Relaxed structures: BeZnGe2P2As2

In BeZnGe2P2As2, every Ge atom was replaced by Sn or Pb. Each began in the structure of BeZnGe2P2As2, and the atoms and the lattice relaxed within its symmetry.

BeZnSn2P2As2 (P1), relaxed in PBEsol:
8
Lattice="3.9563 -3.9568 -0.0118 3.9569 3.9575 -0.0002 -3.9597 0.0078 5.6475" pbc="T T T"
Sn 4.064 0.963 -0.004
P 4.227 -1.08 1.466
As 3.792 3.087 1.47
Sn 2.08 -0.957 2.817
Be 1.981 2.895 2.821
As -2.032 0.761 4.177
P 2.134 1.196 4.164
Zn 0.004 -2.875 5.636

BeZnSn2P2As2 (P1), relaxed in r2SCAN:
8
Lattice="3.9781 -3.9785 -0.0129 3.9785 3.979 -0.0007 -3.9825 0.0083 5.6701" pbc="T T T"
Sn 4.085 0.967 -0.005
P 4.235 -1.077 1.469
As 3.827 3.09 1.473
Sn 2.089 -0.96 2.827
Be 1.992 2.916 2.832
As -2.033 0.783 4.196
P 2.134 1.192 4.182
Zn 0.005 -2.896 5.658

BeZnPb2P2As2 (P1), relaxed in PBEsol:
8
Lattice="4.0129 -4.0146 -0.0147 4.0145 4.0162 -0.0023 -4.0202 0.0078 5.7683" pbc="T T T"
Pb 4.123 0.988 -0.005
P 4.347 -1.148 1.49
As 3.783 3.191 1.501
Pb 2.106 -0.978 2.875
Be 2.006 2.929 2.879
P 2.218 1.273 4.249
As -2.115 0.707 4.268
Zn 0.003 -2.909 5.753

BeZnSn2P2As2 (P1), held on the lattice of BeZnGe2P2As2, relaxed in HSE06:
8
Lattice="3.8372 -3.8377 -0.0014 3.8378 3.8383 0.0117 -3.8249 0.0091 5.4021" pbc="T T T"
Sn 3.939 0.938 0.007
P 4.117 -1.036 1.429
As 3.672 2.993 1.431
Sn 2.021 -0.933 2.705
Be 1.931 2.811 2.711
As -1.952 0.722 3.99
P 2.077 1.166 3.983
Zn 0.018 -2.783 5.401

BeZnSn2P2As2 (P1), held on the lattice of BeZnGe2P2As2, relaxed in PBEsol:
8
Lattice="3.8172 -3.8176 -0.0008 3.8175 3.8178 0.0105 -3.8052 0.0079 5.385" pbc="T T T"
Sn 3.918 0.941 0.007
P 4.11 -1.043 1.419
As -0.177 -0.814 1.412
Sn 2.011 -0.939 2.697
Be 1.922 2.785 2.7
As -1.962 0.695 3.983
P 2.084 1.165 3.972
Zn 0.015 -2.757 5.383

BeZnSn2P2As2 (P1), held on the lattice of BeZnGe2P2As2, relaxed in r2SCAN:
8
Lattice="3.8326 -3.833 -0.0015 3.8329 3.8333 0.01 -3.8214 0.008 5.3989" pbc="T T T"
Sn 3.933 0.936 0.006
P 4.113 -1.048 1.42
As 3.667 2.998 1.423
Sn 2.019 -0.933 2.703
Be 1.929 2.807 2.707
As -1.962 0.72 3.993
P 2.083 1.167 3.985
Zn 0.015 -2.782 5.398
